Crystal record: NiAl2Cu5 (Pmmm)

This crystal was built from NiAg2Cu5 (Pmmm; itself made from Cu by substitution) by replacing Ag by Zn, then replacing Zn by Al.

r2SCAN: meta-GGA DFT (VASP), gave the structure
PET-OMat-S: machine-learned potential, relaxed for itself

Computing times, on virtual CPUs of a shared AMD EPYC server
Method | k-points | One run
r2SCAN (VASP) | 15×8×5 | not given
r2SCAN (GPAW) | 15×8×5 | 3.3 min on 8 CPUs
PET-OMat-S | n/a | under 1 s on 1 CPU
One run is the wall time to compute the 8-atom cell from scratch, at fixed geometry with those k-points, plus any analysis of its bands, orbitals and charges, which differs between methods.

The properties listed below are for a state with no moment on Ni. The density of states is a broadened average over interpolated bands, and can be 20% or more from the value at the Fermi level itself.

Formation energy (eV/atom): r2SCAN gives −0.156, PET-OMat-S gives −0.158
Volume per atom (Å³): r2SCAN gives 11.99, PET-OMat-S gives 12.31
Bulk modulus (GPa): PET-OMat-S gives 136
Density of states at E_F (states/eV per atom): r2SCAN gives 0.37

It has no band gap in r2SCAN, and the states at the Fermi level are mainly Ni d and Cu d.

At 0 K, PET-OMat-S finds no imaginary vibration in a supercell of 32 atoms.

The crystal is orthorhombic (Pmmm). Its primitive cell in extended XYZ format, in Å:
8
Lattice="2.6964 0 0 0 5.1403 0 0 0 6.9201" pbc="T T T"
Ni 0 0 0
Cu 1.348 1.27 1.715
Cu 0 2.57 3.46
Cu 1.348 1.27 5.206
Cu 1.348 3.87 5.206
Cu 1.348 3.87 1.715
Al 0 0 3.46
Al 0 2.57 0